Crystal record: GaTaO4 (P3121)

This crystal was modelled from BPO4 (P3121) by replacing B by Ga, then replacing P by Ta.

Structure relaxed by LDA in the program VASP. Also run on that structure: the hybrid HSE06@PBE (GPAW). Relaxed separately: the machine-learned potential MACE-MPA-0.

Computing times, on virtual CPUs of a shared server
Method | k-points | One run
LDA (VASP) | 4×4×2 | not given
rSCAN (GPAW) | 4×4×2 | 9.5 min on 8 CPUs
HSE06@PBE (GPAW) | 3×3×1 | 1.8 min on 4 CPUs
MACE-MPA-0 | n/a | under 1 s on 1 CPU
One run is the wall time to compute the 18-atom cell from scratch, at fixed geometry with those k-points, plus any analysis of its bands, orbitals and charges, which differs between methods.

The crystal is trigonal (P3121). Its primitive cell in extended XYZ format, in Å:
18
Lattice="-2.7169 4.7057 0 -2.7169 -4.7057 0 0 0 11.9075" pbc="T T T"
Ga -1.225 2.122 3.969
Ga -1.225 -2.122 7.938
Ga -2.984 0 0
O -2.245 2.768 8.534
O -1.911 -0.523 1.37
O -4.025 -1.393 5.339
O -1.914 0.56 4.565
O -2.245 -2.768 3.373
O -3.992 1.377 0.596
O -1.914 -0.56 7.342
O -3.992 -1.377 11.312
O -4.025 1.393 6.568
O -1.911 0.523 10.537
O -2.214 2.789 2.599
O -2.214 -2.789 9.308
Ta -1.222 2.116 9.923
Ta -2.99 0 5.954
Ta -1.222 -2.116 1.985

Ta has 4 O at 1.84 Å; Ga has 4 O at 1.81 to 1.82 Å.

Property | Method and value
Band gap (eV) | LDA gives 4.52, HSE06@PBE gives 6.43
Formation energy (eV/atom) | LDA gives −2.588, MACE-MPA-0 gives −2.514
Volume per atom (Å³) | LDA gives 16.92, MACE-MPA-0 gives 18.23
Bulk modulus (GPa) | MACE-MPA-0 gives 14
Harmonic-mean electron mass (m_e) | LDA gives 0.672

In LDA the gap is indirect; the valence edge is mainly O p.

A sample of this composition has been made, with a cell that fits P2/c (Wei et al., 2022).

At 0 K, MACE-MPA-0 finds no imaginary vibration in a supercell of 72 atoms.